Crystal record: PbV2O6 (P-31m)

This crystal was derived from PbMn2O6 (P-31m; itself a constructed crystal) by replacing Mn by V.

Method
The geometry is from r2SCAN (our DFT code, 500 eV cutoff) under symmetry constraints. Single-point runs followed with PBEsol+U+SOC (VASP; U = 4 eV on V d, U = 3.5 eV on Cr d, U = 3.9 eV on Mn d). Values from the hybrid HSE06 (our DFT code) and PBEsol (our DFT code) follow a separate relaxation.

Computing times, on virtual CPUs of a shared AMD EPYC server
Method | k-points | One run
r2SCAN (our DFT code) | 8×8×7 | 47 s on 1 CPU
PBEsol (our DFT code) | 8×8×7 | 27 s on 1 CPU
PBEsol+U+SOC (VASP) | 8×8×7 | not given
r2SCAN (our DFT code, second run) | 8×8×7 | 31 s on 1 CPU
HSE12s (our DFT code) | 8×8×7 | 62 s on 6 CPUs
HSE06 (our DFT code) | 8×8×7 | 49 s on 6 CPUs
One run is the wall time to compute the 9-atom cell from scratch, at fixed geometry with those k-points, plus any analysis of its bands, orbitals and charges, which differs between methods.

A machine-learned potential finds that this structure, once disturbed, distorts and gains at least 27 meV per atom.

Properties
Property | Method and value
Band gap (eV) | r2SCAN gives 0.36, HSE06 gives 1.29, PBEsol gives 0.16, PBEsol+U+SOC gives 0.59
Formation energy (eV/atom) | r2SCAN gives −2.236, HSE06 gives −2.063, PBEsol gives −2.105
Volume per atom (Å³) | r2SCAN gives 12.64, HSE06 gives 12.66, PBEsol gives 12.48
Bulk modulus (GPa) | PBEsol gives 105
Harmonic-mean hole mass (m_e) | r2SCAN gives 0.61, HSE06 gives 0.59
Shear modulus (GPa) | PBEsol gives 39
Debye temperature from elasticity (K) | PBEsol gives 366

In r2SCAN the gap is indirect; the valence edge is mainly O p and Pb s; the conduction edge is mainly V d.

Experiment
A sample of this composition has been made, with a cell that fits Pnma (quoted by Sánchez Martín et al., 2024).

Stability
At 0 K, r2SCAN finds it unstable, with imaginary vibration at the zone centre (down to 315i cm⁻¹).

Structure
The crystal is trigonal, P-31m (No. 162), with a = 4.978 Å, c = 5.300 Å. Its sites are O 6k (0, 0.3935, 0.299); V 2d (1/3, 2/3, 1/2); Pb 1a (0, 0, 0). V has 6 O at 1.86 Å; Pb has 6 O at 2.52 Å.